Crystal record: PdN2F14 (I4/m)

This crystal was derived from NiN2F14 (I4/m) by replacing Ni by Pd.

The geometry is from HSE06+D3 (VASP, 520 eV cutoff) under symmetry constraints. Single-point runs followed with G0W0@r2SCAN (VASP). Values from r2SCAN+D3(BJ) (VASP) and the machine-learned potential PET-OMat-S+D3(BJ) follow a separate relaxation.

Computing times, on virtual CPUs of a shared Intel Xeon server
Method | k-points | One run
HSE06+D3 (VASP) | 3×3×3 | 20 min on 16 CPUs
r2SCAN+D3(BJ) (VASP) | 5×5×5 | 5.3 min on 6 CPUs
G0W0@r2SCAN (VASP) | 2×2×2 | 6.3 min on 16 CPUs
evGW0@r2SCAN (VASP) | 2×2×2 | 5.4 min on 16 CPUs
PET-OMat-S+D3(BJ) | n/a | under 1 s on 1 CPU
One run is the wall time to compute the 17-atom cell from scratch, at fixed geometry with those k-points, plus any analysis of its bands, orbitals and charges, which differs between methods. Semilocal runs correct the energies, forces and stresses of HSE06+D3 (VASP) for a coarse k-mesh, and a single run's time leaves them out.

The G0W0@r2SCAN gap is rough, as its basis and k-mesh aren't fully converged. HSE06+D3 (VASP): In tests on layered crystals, this functional mostly had a layer's own lattice within 1%, but put the layers 2 to 3% too far apart. The HSE06+D3 k-mesh is coarse, which can put its gap about 0.05 eV off.

data_PdN2F14
_symmetry_space_group_name_H-M 'I4/m'
_symmetry_Int_Tables_number 87
_cell_length_a 6.91
_cell_length_b 6.91
_cell_length_c 9.29
_cell_angle_alpha 90
_cell_angle_beta 90
_cell_angle_gamma 90
loop_
_atom_site_label
_atom_site_fract_x
_atom_site_fract_y
_atom_site_fract_z
N1 0 0.5 0.25
F1 0 0 0.2052
F2 0.2423 0.1336 0
F3 0.1383 0.429 0.1692
Pd1 0 0 0

Pd has 6 F at 1.91 Å; N has 4 F at 1.31 Å.

At 0 K, PET-OMat-S+D3(BJ) finds no imaginary vibration at the zone centre.

Property | Method and value
Band gap (eV) | HSE06+D3 gives 4.77, G0W0@r2SCAN gives 6.89, r2SCAN+D3(BJ) gives 2.78
Formation energy (eV/atom) | r2SCAN+D3(BJ) gives −0.753
Volume per atom (Å³) | HSE06+D3 gives 13.05, r2SCAN+D3(BJ) gives 12.36, PET-OMat-S+D3(BJ) gives 13.32
Bulk modulus (GPa) | PET-OMat-S+D3(BJ) gives 16

In HSE06+D3 the gap is direct. The self-consistent evGW0@r2SCAN in the program VASP gives a band gap of 7.56 eV. PBEsol+DMFT in the program w2dynamics has no result, as its self-consistent loop didn't settle.